Relaxed structures: AgH4WNS4

In AgH4WNS4, every S atom was replaced by O, Se or Te. Each began in the structure of AgH4WNS4, and the atoms and the lattice relaxed within its symmetry.

AgH4WNS4 (I-4), relaxed in HSE06+D3 (VASP):
{"group": "I-4", "cell": {"a": 7.973, "c": 5.87}, "sites": [["Ag", "2a", 0, 0, 0], ["H", "8g", 0.0414, 0.4022, 0.6514], ["N", "2d", 0, 0.5, 0.75], ["S", "8g", 0.1214, 0.8028, 0.2959], ["W", "2b", 0, 0, 0.5]]}

AgH4WNS4 (I-4), relaxed in rev-vdW-DF2 (VASP):
{"group": "I-4", "cell": {"a": 7.903, "c": 5.816}, "sites": [["Ag", "2a", 0, 0, 0], ["H", "8g", 0.0436, 0.4006, 0.6493], ["N", "2d", 0, 0.5, 0.75], ["S", "8g", 0.1219, 0.7967, 0.293], ["W", "2b", 0, 0, 0.5]]}

AgH4WNS4 (I-4), relaxed in LDA (GPAW):
{"group": "I-4", "cell": {"a": 7.69, "c": 5.66}, "sites": [["Ag", "2a", 0, 0, 0], ["H", "8g", 0.0446, 0.3966, 0.6466], ["N", "2d", 0, 0.5, 0.75], ["S", "8g", 0.1234, 0.7935, 0.2892], ["W", "2b", 0, 0, 0.5]]}

AgH4WNO4 (I-4), unstable to distortion according to a learned potential, relaxed in rev-vdW-DF2 (VASP):
{"group": "I-4", "cell": {"a": 7.08, "c": 5.86}, "sites": [["Ag", "2a", 0, 0, 0], ["H", "8g", 0.0575, 0.6096, 0.3453], ["N", "2c", 0, 0.5, 0.25], ["O", "8g", 0.1458, 0.1523, 0.6747], ["W", "2b", 0, 0, 0.5]]}

AgH4WNO4 (I-4), unstable to distortion according to a learned potential, relaxed in r2SCAN+D3(BJ) (VASP):
{"group": "I-4", "cell": {"a": 6.875, "c": 5.884}, "sites": [["Ag", "2a", 0, 0, 0], ["H", "8g", 0.0631, 0.6091, 0.3444], ["N", "2c", 0, 0.5, 0.25], ["O", "8g", 0.1423, 0.1618, 0.6732], ["W", "2b", 0, 0, 0.5]]}

AgH4WNSe4 (I-4), relaxed in rev-vdW-DF2 (VASP):
{"group": "I-4", "cell": {"a": 8.22, "c": 5.928}, "sites": [["Ag", "2a", 0, 0, 0], ["H", "8g", 0.0387, 0.403, 0.651], ["N", "2d", 0, 0.5, 0.75], ["Se", "8g", 0.1236, 0.7901, 0.2884], ["W", "2b", 0, 0, 0.5]]}

AgH4WNSe4 (I-4), relaxed in r2SCAN+D3(BJ) (VASP):
{"group": "I-4", "cell": {"a": 8.209, "c": 5.941}, "sites": [["Ag", "2a", 0, 0, 0], ["H", "8g", 0.0391, 0.4042, 0.6521], ["N", "2d", 0, 0.5, 0.75], ["Se", "8g", 0.1234, 0.7928, 0.2891], ["W", "2b", 0, 0, 0.5]]}

AgH4WNTe4 (I-4), relaxed in rev-vdW-DF2 (VASP):
{"group": "I-4", "cell": {"a": 8.816, "c": 6.072}, "sites": [["Ag", "2a", 0, 0, 0], ["H", "8g", 0.0263, 0.4066, 0.6525], ["N", "2d", 0, 0.5, 0.75], ["Te", "8g", 0.1224, 0.7832, 0.2793], ["W", "2b", 0, 0, 0.5]]}

AgH4WNTe4 (I-4), relaxed in r2SCAN+D3(BJ) (VASP):
{"group": "I-4", "cell": {"a": 8.831, "c": 6.099}, "sites": [["Ag", "2a", 0, 0, 0], ["H", "8g", 0.0291, 0.4087, 0.654], ["N", "2d", 0, 0.5, 0.75], ["Te", "8g", 0.1218, 0.7866, 0.2796], ["W", "2b", 0, 0, 0.5]]}

AgH4WNTe4 (I-4), relaxed in LDA (GPAW):
{"group": "I-4", "cell": {"a": 8.594, "c": 5.879}, "sites": [["Ag", "2a", 0, 0, 0], ["H", "8g", 0.0159, 0.4013, 0.6484], ["N", "2d", 0, 0.5, 0.75], ["Te", "8g", 0.1205, 0.7791, 0.2762], ["W", "2b", 0, 0, 0.5]]}

AgH4WNSe4 (I-4), held on the lattice of AgH4WNS4, relaxed in HSE06+D3 (VASP):
{"group": "I-4", "cell": {"a": 7.972, "c": 5.87}, "sites": [["Ag", "2a", 0, 0, 0], ["H", "8g", 0.0429, 0.4029, 0.6513], ["N", "2d", 0, 0.5, 0.75], ["Se", "8g", 0.123, 0.7855, 0.2901], ["W", "2b", 0, 0, 0.5]]}

AgH4WNSe4 (I-4), held on the lattice of AgH4WNS4, relaxed in rev-vdW-DF2 (VASP):
{"group": "I-4", "cell": {"a": 7.903, "c": 5.816}, "sites": [["Ag", "2a", 0, 0, 0], ["H", "8g", 0.0459, 0.4014, 0.6493], ["N", "2d", 0, 0.5, 0.75], ["Se", "8g", 0.1263, 0.78, 0.2874], ["W", "2b", 0, 0, 0.5]]}

AgH4WNSe4 (I-4), held on the lattice of AgH4WNS4, relaxed in r2SCAN+D3(BJ) (VASP):
{"group": "I-4", "cell": {"a": 7.886, "c": 5.829}, "sites": [["Ag", "2a", 0, 0, 0], ["H", "8g", 0.0473, 0.4032, 0.6505], ["N", "2d", 0, 0.5, 0.75], ["Se", "8g", 0.1258, 0.7825, 0.2879], ["W", "2b", 0, 0, 0.5]]}
